Relaxed structures: Ta2Ge

In Ta2Ge, one Ge atom in 8 was replaced by Al or Si. All runs used one cell of 24 atoms, in which the atoms and the lattice relaxed.

Ta2Ge (Pnma), relaxed in HSE06:
{"group": "Pnma", "cell": {"a": 6.785, "b": 3.531, "c": 8.428}, "sites": [["Ge", "4c", 0.2489, 0.75, 0.8584], ["Ta", "4c", 0.0455, 0.75, 0.1692], ["Ta", "4c", 0.1398, 0.75, 0.5625]]}

Ta2Ge (Pnma), relaxed in HISS:
{"group": "Pnma", "cell": {"a": 6.751, "b": 3.531, "c": 8.388}, "sites": [["Ge", "4c", 0.2494, 0.25, 0.8585], ["Ta", "4c", 0.0453, 0.25, 0.1693], ["Ta", "4c", 0.1403, 0.25, 0.5623]]}

Al substituting for Ge in Ta2Ge (Pnma), 1 in 8, relaxed in r2SCAN:
24
Lattice="0 -7.0264 0 6.8227 -3.5132 0.0038 0.0046 3.5132 8.4605" pbc="T T T"
Ta 4.351 -6.148 0.539
Ta 4.347 -2.635 0.544
Ge 1.691 -6.148 1.19
Ge 1.683 -2.635 1.19
Ta 6.508 -7.903 1.439
Ta 6.508 -4.393 1.439
Ta 3.09 -4.385 2.786
Ta 3.09 -0.885 2.786
Ge 5.109 -2.635 3.043
Al 5.097 -6.148 3.05
Ta 0.946 -2.635 3.695
Ta 0.958 0.878 3.691
Ta 5.891 -7.914 4.782
Ta 5.891 -4.382 4.782
Ge 1.73 -4.392 5.421
Ge 1.73 -0.878 5.421
Ta 3.742 -6.148 5.652
Ta 3.735 -2.635 5.681
Ta 0.32 -2.635 7.026
Ta 0.312 0.878 7.016
Ge 5.133 -4.398 7.277
Ge 5.133 -0.872 7.277
Ta 2.466 -4.394 7.922
Ta 2.466 -0.876 7.922

Al substituting for Ge in Ta2Ge (Pnma), 1 in 8, relaxed in PBEsol:
24
Lattice="0 -6.9581 0 6.8136 -3.479 0.0038 0.0047 3.479 8.4287" pbc="T T T"
Ta 4.342 -6.088 0.54
Ta 4.337 -2.609 0.545
Ge 1.692 -6.088 1.19
Ge 1.682 -2.609 1.188
Ta 6.502 -7.828 1.423
Ta 6.502 -4.349 1.423
Ta 3.083 -4.341 2.782
Ta 3.083 -0.878 2.782
Al 5.091 -6.088 3.037
Ge 5.103 -2.609 3.03
Ta 0.94 -2.609 3.679
Ta 0.951 0.87 3.674
Ta 5.889 -7.836 4.767
Ta 5.889 -4.34 4.767
Ge 1.727 -4.349 5.404
Ge 1.727 -0.869 5.404
Ta 3.735 -6.088 5.627
Ta 3.729 -2.609 5.652
Ta 0.319 -2.609 7.006
Ta 0.311 0.87 6.995
Ge 5.125 -4.355 7.247
Ge 5.125 -0.864 7.247
Ta 2.468 -4.35 7.89
Ta 2.468 -0.868 7.89

Al substituting for Ge in Ta2Ge (Pnma), 1 in 8, relaxed in HSE06:
24
Lattice="0 -7.0332 0 6.8111 -3.5166 0.0034 0.0041 3.5166 8.4493" pbc="T T T"
Ta 4.346 -6.154 0.536
Ta 4.342 -2.637 0.54
Ge 1.692 -6.154 1.19
Ge 1.683 -2.637 1.191
Ta 6.498 -7.911 1.434
Ta 6.498 -4.397 1.434
Ta 3.084 -4.388 2.782
Ta 3.084 -0.887 2.782
Al 5.09 -6.154 3.043
Ge 5.103 -2.637 3.037
Ta 0.946 -2.637 3.693
Ta 0.958 0.879 3.688
Ta 5.878 -7.921 4.772
Ta 5.878 -4.387 4.772
Ge 1.723 -4.396 5.416
Ge 1.723 -0.879 5.416
Ta 3.735 -6.154 5.648
Ta 3.728 -2.637 5.675
Ta 0.319 -2.637 7.018
Ta 0.312 0.879 7.007
Ge 5.122 -4.402 7.266
Ge 5.122 -0.873 7.266
Ta 2.46 -4.398 7.913
Ta 2.46 -0.877 7.913

Al substituting for Ge in Ta2Ge (Pnma), 1 in 8, relaxed in HISS:
24
Lattice="0 -7.0257 0 6.7815 -3.5129 0.0035 0.0043 3.5129 8.4134" pbc="T T T"
Ta 4.329 -6.148 0.532
Ta 4.326 -2.635 0.537
Ge 1.688 -6.148 1.185
Ge 1.679 -2.635 1.185
Ta 6.473 -7.903 1.428
Ta 6.473 -4.392 1.428
Ta 3.075 -4.383 2.77
Ta 3.075 -0.886 2.77
Al 5.072 -6.148 3.03
Ge 5.086 -2.635 3.023
Ta 0.945 -2.635 3.678
Ta 0.957 0.878 3.673
Ta 5.85 -7.913 4.751
Ta 5.85 -4.382 4.751
Ge 1.711 -4.391 5.393
Ge 1.711 -0.878 5.393
Ta 3.714 -6.148 5.625
Ta 3.708 -2.635 5.653
Ta 0.314 -2.635 6.989
Ta 0.307 0.878 6.977
Ge 5.096 -4.398 7.235
Ge 5.096 -0.872 7.235
Ta 2.447 -4.394 7.88
Ta 2.447 -0.876 7.88

Si substituting for Ge in Ta2Ge (Pnma), 1 in 8, relaxed in r2SCAN:
24
Lattice="0 -7.0394 0 6.7931 -3.5197 -0.0034 -0.0042 3.5197 8.4237" pbc="T T T"
Ta 4.345 -6.159 0.546
Ta 4.345 -2.64 0.529
Ge 1.679 -6.159 1.187
Ge 1.703 -2.64 1.198
Ta 6.476 -7.904 1.453
Ta 6.476 -4.415 1.453
Ta 3.12 -4.424 2.789
Ta 3.12 -0.855 2.789
Si 5.098 -6.159 3.016
Ge 5.082 -2.64 3.022
Ta 0.932 -2.64 3.675
Ta 0.94 0.88 3.678
Ta 5.836 -7.9 4.724
Ta 5.836 -4.419 4.724
Ge 1.7 -4.399 5.399
Ge 1.7 -0.88 5.399
Ta 3.701 -6.159 5.594
Ta 3.695 -2.64 5.625
Ta 0.301 -2.64 7.005
Ta 0.302 0.88 7.001
Ge 5.096 -4.399 7.225
Ge 5.096 -0.88 7.225
Ta 2.444 -4.401 7.893
Ta 2.444 -0.879 7.893

Si substituting for Ge in Ta2Ge (Pnma), 1 in 8, relaxed in PBEsol:
24
Lattice="0 -6.9693 0 6.7846 -3.4847 -0.0018 -0.0022 3.4847 8.3945" pbc="T T T"
Ta 4.336 -6.098 0.55
Ta 4.336 -2.613 0.532
Ge 1.68 -6.098 1.186
Ge 1.704 -2.614 1.197
Ta 6.471 -7.825 1.44
Ta 6.471 -4.371 1.44
Ta 3.12 -4.379 2.788
Ta 3.12 -0.848 2.788
Si 5.096 -6.098 3.005
Ge 5.082 -2.613 3.01
Ta 0.928 -2.613 3.659
Ta 0.936 0.871 3.662
Ta 5.835 -7.822 4.714
Ta 5.835 -4.374 4.714
Ge 1.695 -4.356 5.384
Ge 1.695 -0.871 5.384
Ta 3.695 -6.098 5.571
Ta 3.688 -2.613 5.599
Ta 0.298 -2.613 6.986
Ta 0.299 0.871 6.985
Ge 5.087 -4.355 7.199
Ge 5.087 -0.872 7.199
Ta 2.448 -4.357 7.862
Ta 2.448 -0.87 7.862

Si substituting for Ge in Ta2Ge (Pnma), 1 in 8, relaxed in HSE06:
24
Lattice="0 -7.0542 0 6.7765 -3.5271 -0.0035 -0.0043 3.5271 8.4092" pbc="T T T"
Ta 4.338 -6.172 0.542
Ta 4.338 -2.645 0.524
Ge 1.676 -6.172 1.187
Ge 1.699 -2.645 1.198
Ta 6.458 -7.921 1.449
Ta 6.458 -4.424 1.449
Ta 3.109 -4.433 2.783
Ta 3.109 -0.858 2.783
Si 5.087 -6.172 3.009
Ge 5.071 -2.645 3.015
Ta 0.933 -2.645 3.672
Ta 0.941 0.882 3.676
Ta 5.819 -7.916 4.712
Ta 5.819 -4.429 4.712
Ge 1.694 -4.408 5.391
Ge 1.694 -0.882 5.391
Ta 3.694 -6.172 5.587
Ta 3.688 -2.645 5.616
Ta 0.303 -2.645 6.994
Ta 0.304 0.882 6.991
Ge 5.082 -4.408 7.211
Ge 5.082 -0.883 7.211
Ta 2.435 -4.41 7.883
Ta 2.435 -0.88 7.883

Si substituting for Ge in Ta2Ge (Pnma), 1 in 8, relaxed in HISS:
24
Lattice="0 -7.0558 0 6.7429 -3.5279 -0.0035 -0.0043 3.5279 8.3681" pbc="T T T"
Ta 4.318 -6.174 0.537
Ta 4.319 -2.646 0.52
Ge 1.67 -6.174 1.18
Ge 1.692 -2.646 1.19
Ta 6.426 -7.924 1.442
Ta 6.426 -4.424 1.442
Ta 3.093 -4.432 2.767
Ta 3.093 -0.86 2.767
Si 5.063 -6.174 2.995
Ge 5.048 -2.646 3.002
Ta 0.932 -2.646 3.656
Ta 0.94 0.882 3.659
Ta 5.787 -7.919 4.687
Ta 5.787 -4.429 4.687
Ge 1.684 -4.409 5.363
Ge 1.684 -0.883 5.363
Ta 3.674 -6.174 5.564
Ta 3.669 -2.646 5.592
Ta 0.302 -2.646 6.957
Ta 0.302 0.882 6.955
Ge 5.056 -4.409 7.178
Ge 5.056 -0.883 7.178
Ta 2.42 -4.411 7.846
Ta 2.42 -0.88 7.846
